Ta2Nb3N5 (C2)

The starting structure is that of NbN (P-6m2), with 2/5 of the Nb replaced by Ta in one ordered arrangement.

Method
The geometry is from PBE (VASP, 520 eV cutoff) under symmetry constraints. Values from the machine-learned potential PET-OMat-S follow a separate relaxation.

Computing times, on virtual CPUs of a shared server
Method | k-points | One run
PBE (VASP) | 5×5×6 | 2.5 min on 1 CPU
TPSS (VASP) | 5×5×6 | 5.5 min on 2 CPUs
PET-OMat-S | n/a | under 1 s on 1 CPU
One run is the wall time to compute the 10-atom cell from scratch, at fixed geometry with those k-points, plus any analysis of its bands, orbitals and charges, which differs between methods.

Properties
Property | PBE | PET-OMat-S
Formation energy (eV/atom) | −1.168 | −1.173
Volume per atom (Å³) | 10.94 | 11.05
Bulk modulus (GPa) | 323 | 330
Shear modulus (GPa) | 225 | 221
Debye temperature from elasticity (K) | 677 | 673
Highest TO phonon at Γ (cm⁻¹) | 558 | 588

It has no band gap in PBE.

Stability
At 0 K, PBE finds no imaginary vibration at the zone centre.

Structure
data_Ta2Nb3N5
_symmetry_space_group_name_H-M 'C2'
_symmetry_Int_Tables_number 5
_cell_length_a 10.59
_cell_length_b 5.118
_cell_length_c 4.135
_cell_angle_alpha 90
_cell_angle_beta 102.59
_cell_angle_gamma 90
loop_
_atom_site_label
_atom_site_fract_x
_atom_site_fract_y
_atom_site_fract_z
N1 0.1015 0.1656 0.8007
N2 0 0.6691 0
N3 0.2997 0.1667 0.3986
Nb1 0.0995 0.3333 0.2996
Nb2 0 0.8344 0.5
Ta1 0.2 0.8327 0.1007

Ta has 6 N at 2.22 to 2.24 Å; Nb has 6 N at 2.23 to 2.25 Å.